Relaxed structures: HfNiGe

The crystal structure of HfNiGe was changed from Pnma to P21/m or P-62m. The composition was held, and the atoms and the lattice relaxed within each structure's symmetry.

HfNiGe (Pnma), relaxed in r2SCAN (VASP):
{"group": "Pnma", "cell": {"a": 6.482, "b": 3.844, "c": 7.258}, "sites": [["Ge", "4c", 0.2351, 0.75, 0.6147], ["Hf", "4c", 0.0183, 0.25, 0.8095], ["Ni", "4c", 0.1392, 0.25, 0.4375]]}

HfNiGe (Pnma), relaxed in PBEsol (VASP):
{"group": "Pnma", "cell": {"a": 6.444, "b": 3.827, "c": 7.236}, "sites": [["Ge", "4c", 0.2347, 0.75, 0.6157], ["Hf", "4c", 0.0189, 0.25, 0.8104], ["Ni", "4c", 0.1398, 0.25, 0.4379]]}

HfNiGe (P21/m), relaxed in PBEsol (VASP):
{"group": "P2_1/m", "cell": {"a": 6.369, "b": 3.85, "c": 10.897, "beta": 90.05}, "sites": [["Ge", "2e", 0.2339, 0.25, 0.4235], ["Ge", "2e", 0.2351, 0.75, 0.0911], ["Ge", "2e", 0.2733, 0.75, 0.7525], ["Hf", "2e", 0.0144, 0.75, 0.2988], ["Hf", "2e", 0.3361, 0.25, 0.9254], ["Hf", "2e", 0.4831, 0.25, 0.6263], ["Ni", "2e", 0.004, 0.75, 0.9102], ["Ni", "2e", 0.1446, 0.75, 0.5419], ["Ni", "2e", 0.3532, 0.25, 0.2065]]}

HfNiGe (P-62m), relaxed in PBEsol (VASP):
{"group": "P-62m", "cell": {"a": 6.393, "c": 3.789}, "sites": [["Ge", "1a", 0, 0, 0], ["Ge", "2d", "1/3", "2/3", 0.5], ["Hf", "3f", 0, 0.4198, 0], ["Ni", "3g", 0, 0.7515, 0.5]]}
